Relaxed structures: Ti2N

Films of Ti2N with (100) faces were cut to different thicknesses. Each has the bulk's composition, and bare surfaces. The in-plane lattice was held at the bulk's, and all atoms relaxed.

The (100) surface of Ti2N (I41/amd), 4.1 Å film, relaxed in PBEsol:
12
Lattice="8.7743 0 0 0 4.1059 0 0 0 15.053" pbc="T T F"
N 2.17 0 6.35
N 4.411 2.053 6.35
Ti 0.135 0 6.588
Ti 4.194 0 6.601
Ti 2.387 2.053 6.601
Ti 6.446 2.053 6.588
Ti 2.059 0 8.465
Ti 6.774 0 8.452
Ti 4.522 2.053 8.465
Ti 8.581 2.053 8.452
N 0.024 0 8.703
N 6.557 2.053 8.703

The (100) surface of Ti2N (I41/amd), 6.2 Å film, relaxed in PBEsol:
18
Lattice="8.7743 0 0 0 4.1059 0 0 0 17.106" pbc="T T F"
N 2.182 0 6.359
N 4.399 2.053 6.359
Ti 0.186 0 6.612
Ti 4.192 0 6.596
Ti 2.389 2.053 6.596
Ti 6.395 2.053 6.612
N 0.031 0 8.553
Ti 2.132 0 8.553
Ti 6.705 0 8.553
Ti 4.449 2.053 8.553
N 6.549 2.053 8.553
Ti 8.65 2.053 8.553
Ti 0.186 0 10.494
Ti 4.192 0 10.51
Ti 2.389 2.053 10.51
Ti 6.395 2.053 10.494
N 2.182 0 10.747
N 4.399 2.053 10.747

The (100) surface of Ti2N (I41/amd), 8.2 Å film, relaxed in PBEsol:
24
Lattice="8.7743 0 0 0 4.1059 0 0 0 19.1589" pbc="T T F"
N 2.183 0 6.405
N 4.398 2.053 6.405
Ti 0.161 0 6.583
Ti 4.19 0 6.634
Ti 2.391 2.053 6.634
Ti 6.419 2.053 6.583
Ti 6.733 0 8.512
Ti 8.622 2.053 8.512
N 0.013 0 8.562
Ti 2.055 0 8.572
Ti 4.525 2.053 8.572
N 6.568 2.053 8.562
Ti 0.138 0 10.587
N 2.18 0 10.597
Ti 4.235 0 10.647
Ti 2.346 2.053 10.647
N 4.4 2.053 10.597
Ti 6.443 2.053 10.587
Ti 6.778 0 12.525
Ti 8.577 2.053 12.525
Ti 2.032 0 12.576
Ti 4.549 2.053 12.576
N 0.011 0 12.754
N 6.57 2.053 12.754
